Relaxed structures: Te3Se4

One point defect at a time was put into Te3Se4: Se vacancy (3-fold site); Se-on-Te antisite (site 1 of 2); Te vacancy (site 2 of 2). The perfect cell has 35 atoms. Its lattice was held, and the atoms relaxed.

A neutral Se vacancy (3-fold site) in Te3Se4 (C2/m), 35-atom cell, relaxed in r2SCAN+D3(BJ):
34
Lattice="3.2742 0 -8.733 -6.3646 -9.673 0.3837 -6.3646 9.673 0.3837" pbc="T T T"
Se -1.351 -3.537 -8.276
Se -1.351 3.537 -8.276
Te -3.358 -1.985 -8.071
Te -3.358 1.985 -8.071
Se -1.521 0 -7.852
Te -9.527 0 -7.498
Se -6.699 -1.794 -6.953
Se -6.699 1.794 -6.953
Te -0.276 -1.932 -5.59
Te -0.276 1.932 -5.59
Te -6.393 -3.858 -5.287
Te -6.393 3.858 -5.287
Se -3.1 -5.153 -5.147
Se -3.1 5.153 -5.147
Te -6.648 0 -5.049
Se -3.361 -1.733 -4.247
Se -3.361 1.733 -4.247
Se 0.419 0 -4.045
Se -6.138 -6.133 -3.351
Se -6.138 6.133 -3.351
Se -6.685 -2.434 -3.162
Se -6.685 2.434 -3.162
Te -2.828 -3.882 -2.996
Te -2.828 3.882 -2.996
Te -9.293 -2.063 -2.945
Te -9.293 2.063 -2.945
Te -2.77 0 -2.361
Se -8.809 0 -1.437
Se -1.778 -1.823 -0.104
Se -1.778 1.823 -0.104
Se -8.235 -4.261 0.228
Se -8.235 4.261 0.228
Te -6.229 -5.787 0.347
Te -6.229 5.787 0.347

A neutral Se vacancy (3-fold site) in Te3Se4 (C2/m), 35-atom cell, relaxed in rVV10:
34
Lattice="3.2083 0 -8.7058 -6.4325 -9.9267 0.309 -6.4325 9.9267 0.309" pbc="T T T"
Te -3.171 -6.01 -8.339
Te -3.329 -2.048 -8.325
Te -3.329 2.048 -8.325
Te -3.171 6.01 -8.339
Se -1.335 -3.752 -8.173
Se -1.335 3.752 -8.173
Se -1.491 0 -8.05
Te -9.696 0 -7.779
Se -6.991 -1.862 -7.161
Se -6.991 1.862 -7.161
Te -0.294 -1.969 -5.652
Te -0.294 1.969 -5.652
Te -6.671 -3.914 -5.383
Te -6.671 3.914 -5.383
Te -6.823 0 -5.206
Se -3.251 -5.408 -4.933
Se -3.251 5.408 -4.933
Se -3.5 -1.83 -4.442
Se -3.5 1.83 -4.442
Se 0.361 0 -4.014
Se -6.172 -6.264 -3.483
Se -6.172 6.264 -3.483
Se -6.742 -2.383 -3.194
Se -6.742 2.383 -3.194
Te -2.838 -3.898 -2.876
Te -2.838 3.898 -2.876
Te -9.422 -2.089 -2.768
Te -9.422 2.089 -2.768
Te -2.895 0 -2.638
Se -9.023 0 -1.17
Se -1.847 -1.86 -0.195
Se -1.847 1.86 -0.195
Se -8.333 -4.335 -0.067
Se -8.333 4.335 -0.067

A neutral Se-on-Te antisite (site 1 of 2) in Te3Se4 (C2/m), 35-atom cell, relaxed in r2SCAN+D3(BJ):
{"group": "C2/m", "cell": {"a": 12.752, "b": 19.346, "c": 9.327, "beta": 114.0}, "sites": [["Se", "2a", 0, 0, 0], ["Se", "4i", 0.0802, 0, 0.4585], ["Se", "4i", 0.1832, 0.5, 0.0947], ["Se", "8j", 0.0815, 0.4004, 0.4606], ["Se", "8j", 0.0818, 0.2061, 0.4608], ["Se", "8j", 0.1659, 0.0937, 0.0763], ["Se", "8j", 0.1779, 0.3019, 0.0867], ["Te", "4g", 0, 0.189, 0], ["Te", "4g", 0, 0.3929, 0], ["Te", "4i", 0.2112, 0.5, 0.6691], ["Te", "8j", 0.2062, 0.098, 0.6769], ["Te", "8j", 0.2095, 0.298, 0.671]]}

A neutral Se-on-Te antisite (site 1 of 2) in Te3Se4 (C2/m), 35-atom cell, relaxed in rVV10:
{"group": "C2/m", "cell": {"a": 12.88, "b": 19.853, "c": 9.278, "beta": 112.98}, "sites": [["Se", "2a", 0, 0, 0], ["Se", "4i", 0.0828, 0, 0.4563], ["Se", "4i", 0.1824, 0.5, 0.0887], ["Se", "8j", 0.0845, 0.4001, 0.4585], ["Se", "8j", 0.0845, 0.205, 0.4585], ["Se", "8j", 0.1661, 0.0942, 0.0714], ["Se", "8j", 0.1778, 0.3018, 0.0805], ["Te", "4g", 0, 0.1904, 0], ["Te", "4g", 0, 0.394, 0], ["Te", "4i", 0.2098, 0.5, 0.6697], ["Te", "8j", 0.2054, 0.0986, 0.6761], ["Te", "8j", 0.2086, 0.2985, 0.6722]]}

A neutral Te vacancy (site 2 of 2) in Te3Se4 (C2/m), 35-atom cell, relaxed in r2SCAN+D3(BJ):
34
Lattice="3.2742 0 -8.733 -6.3646 -9.673 0.3837 -6.3646 9.673 0.3837" pbc="T T T"
Se -1.125 0 -7.858
Se -1.066 -3.796 -7.838
Se -1.066 3.796 -7.838
Te -8.988 0 -7.596
Se -7.275 -1.937 -7.423
Se -7.275 1.937 -7.423
Te -0.559 -2.054 -5.593
Te -0.559 2.054 -5.593
Te -6.913 -3.484 -5.282
Te -6.913 3.484 -5.282
Se -3.704 -5.945 -4.375
Se -3.67 -2.032 -4.379
Se -3.67 2.032 -4.379
Se -3.704 5.945 -4.375
Se -10.153 0 -3.89
Se 0.176 0 -3.79
Se -5.969 -1.881 -3.591
Se -5.969 1.881 -3.591
Se -6.019 -5.909 -3.505
Se -6.019 5.909 -3.505
Te -2.746 -3.795 -2.609
Te -2.746 3.795 -2.609
Te -2.587 0 -2.514
Te -9.113 -1.937 -2.299
Te -9.113 1.937 -2.299
Se -1.903 -1.933 -0.778
Se -1.903 1.933 -0.778
Se -8.177 -3.876 -0.236
Se -8.16 0 -0.228
Se -8.177 3.876 -0.236
Te -6.193 -5.611 0.253
Te -6.244 -1.856 0.299
Te -6.244 1.856 0.299
Te -6.193 5.611 0.253

A neutral Te vacancy (site 2 of 2) in Te3Se4 (C2/m), 35-atom cell, relaxed in rVV10:
34
Lattice="3.2083 0 -8.7058 -6.4325 -9.9267 0.309 -6.4325 9.9267 0.309" pbc="T T T"
Se -1.187 -3.92 -7.9
Se -1.255 0 -7.874
Se -1.187 3.92 -7.9
Te -9.31 0 -7.723
Se -7.545 -2.012 -7.576
Se -7.545 2.012 -7.576
Te -0.58 -2.113 -5.658
Te -0.58 2.113 -5.658
Te -6.971 -3.618 -5.366
Te -6.971 3.618 -5.366
Se -3.678 -6.086 -4.462
Se -3.678 6.086 -4.462
Se -3.695 -2.057 -4.447
Se -3.695 2.057 -4.447
Se -10.223 0 -4.081
Se 0.181 0 -3.821
Se -6.09 -1.914 -3.652
Se -6.09 1.914 -3.652
Se -6.114 -6.032 -3.592
Se -6.114 6.032 -3.592
Te -2.78 -3.918 -2.663
Te -2.78 3.918 -2.663
Te -2.627 0 -2.542
Te -9.206 -1.977 -2.406
Te -9.206 1.977 -2.406
Se -1.986 -1.997 -0.714
Se -1.986 1.997 -0.714
Se -8.347 -3.96 -0.29
Se -8.347 3.96 -0.29
Se -8.351 0 -0.203
Te -6.3 -5.817 0.203
Te -6.3 5.817 0.203
Te -6.377 -1.922 0.267
Te -6.377 1.922 0.267
